Crystal record: B6N5As (P-6m2)

B6N5As was modelled from B6N5P (P-6m2; itself made from BN by substitution) by replacing P by As.

VASP relaxed the cell in r2SCAN+D3(BJ), with PBE PAW potentials (B, N, As), a 520 eV cutoff, Gaussian smearing of 0.1 eV. That geometry also served for the hybrid HSE06@PBE (GPAW). A copy was also relaxed with rev-vdW-DF2 (Quantum ESPRESSO).

Computing times, on virtual CPUs of a shared Intel Xeon server
Method | k-points | One run
r2SCAN+D3(BJ) (VASP) | 13×13×2 | not given
r2SCAN+D3(BJ) (GPAW) | 13×13×2 | 21 min on 8 CPUs
rev-vdW-DF2 (Quantum ESPRESSO) | 13×13×2 | not given
r2SCAN+rVV10 (VASP) | 13×13×2 | not given
HSE06@PBE (GPAW) | 7×7×1 | 3.3 min on 2 CPUs
One run is the wall time to compute the 12-atom cell from scratch, at fixed geometry with those k-points, plus any analysis of its bands, orbitals and charges, which differs between methods.

A machine-learned potential finds that this structure, once disturbed, distorts and gains at least 835 meV per atom.

The crystal is hexagonal (P-6m2). Its primitive cell in extended XYZ format, in Å:
12
Lattice="2.706 0 0 -1.353 2.3435 0 0 0 20.1462" pbc="T T T"
B 1.353 0.781 16.794
B 1.353 0.781 13.448
B 1.353 0.781 3.353
B 1.353 0.781 0
B 1.353 0.781 10.073
B 1.353 0.781 6.698
N 0 1.562 13.451
N 0 0 16.794
N 0 1.562 0
N 0 0 3.353
N 0 1.562 6.695
As 0 0 10.073

Band gap (eV): r2SCAN+D3(BJ) gives 0.17, HSE06@PBE gives 0.59, rev-vdW-DF2 gives 0.30
Formation energy (eV/atom): r2SCAN+D3(BJ) gives −0.231, rev-vdW-DF2 gives −0.159
Volume per atom (Å³): r2SCAN+D3(BJ) gives 10.65, rev-vdW-DF2 gives 10.70
Harmonic-mean electron mass (m_e): rev-vdW-DF2 gives 0.092
Harmonic-mean hole mass (m_e): rev-vdW-DF2 gives 0.42

In GPAW, r2SCAN+D3(BJ) gives a band gap of 0.28 eV. LDA in the program GPAW has no result, as it didn't converge within the allowed steps.